Relaxed structures: BaTiBi2

In BaTiBi2, every Bi atom was replaced by P or Sb. Each began in the structure of BaTiBi2, and the atoms and the lattice relaxed within its symmetry.

BaTiBi2 (Cmcm), relaxed in AM05 (SIESTA):
{"group": "Cmcm", "cell": {"a": 5.05, "b": 18.795, "c": 5.567}, "sites": [["Ba", "4c", 0, 0.0939, 0.75], ["Bi", "4c", 0, 0.2657, 0.25], ["Bi", "4c", 0, 0.441, 0.75], ["Ti", "4c", 0, 0.2982, 0.75]]}

BaTiP2 (Cmcm), unstable to distortion according to a learned potential, relaxed in OFR2 (VASP):
{"group": "Cmcm", "cell": {"a": 4.27, "b": 17.842, "c": 4.957}, "sites": [["Ba", "4c", 0, 0.0823, 0.75], ["P", "4c", 0, 0.2736, 0.25], ["P", "4c", 0, 0.4215, 0.75], ["Ti", "4c", 0, 0.2927, 0.75]]}

BaTiP2 (Cmcm), unstable to distortion according to a learned potential, relaxed in AM05 (SIESTA):
{"group": "Cmcm", "cell": {"a": 4.332, "b": 17.694, "c": 4.926}, "sites": [["Ba", "4c", 0, 0.0854, 0.75], ["P", "4c", 0, 0.2715, 0.25], ["P", "4c", 0, 0.422, 0.75], ["Ti", "4c", 0, 0.2918, 0.75]]}

BaTiSb2 (Cmcm), relaxed in OFR2 (VASP):
{"group": "Cmcm", "cell": {"a": 4.821, "b": 18.687, "c": 5.436}, "sites": [["Ba", "4c", 0, 0.0878, 0.75], ["Sb", "4c", 0, 0.2698, 0.25], ["Sb", "4c", 0, 0.4364, 0.75], ["Ti", "4c", 0, 0.2973, 0.75]]}

BaTiSb2 (Cmcm), relaxed in AM05 (SIESTA):
{"group": "Cmcm", "cell": {"a": 4.924, "b": 18.386, "c": 5.416}, "sites": [["Ba", "4c", 0, 0.092, 0.75], ["Sb", "4c", 0, 0.2664, 0.25], ["Sb", "4c", 0, 0.4394, 0.75], ["Ti", "4c", 0, 0.297, 0.75]]}

BaTiSb2 (Cmcm), held on the lattice of BaTiBi2, relaxed in r2SCAN (VASP):
{"group": "Cmcm", "cell": {"a": 4.983, "b": 19.365, "c": 5.628}, "sites": [["Ba", "4c", 0, 0.0889, 0.75], ["Sb", "4c", 0, 0.2665, 0.25], ["Sb", "4c", 0, 0.4304, 0.75], ["Ti", "4c", 0, 0.2956, 0.75]]}

BaTiSb2 (Cmcm), held on the lattice of BaTiBi2, relaxed in PBEsol (VASP):
{"group": "Cmcm", "cell": {"a": 5.047, "b": 18.519, "c": 5.506}, "sites": [["Ba", "4c", 0, 0.0923, 0.75], ["Sb", "4c", 0, 0.2632, 0.25], ["Sb", "4c", 0, 0.4371, 0.75], ["Ti", "4c", 0, 0.2959, 0.75]]}

BaTiSb2 (Cmcm), held on the lattice of BaTiBi2, relaxed in OFR2 (VASP):
{"group": "Cmcm", "cell": {"a": 4.95, "b": 18.944, "c": 5.561}, "sites": [["Ba", "4c", 0, 0.0891, 0.75], ["Sb", "4c", 0, 0.2667, 0.25], ["Sb", "4c", 0, 0.4337, 0.75], ["Ti", "4c", 0, 0.2963, 0.75]]}

BaTiSb2 (Cmcm), held on the lattice of BaTiBi2, relaxed in AM05 (SIESTA):
{"group": "Cmcm", "cell": {"a": 5.05, "b": 18.797, "c": 5.567}, "sites": [["Ba", "4c", 0, 0.0932, 0.75], ["Sb", "4c", 0, 0.2633, 0.25], ["Sb", "4c", 0, 0.4355, 0.75], ["Ti", "4c", 0, 0.2961, 0.75]]}
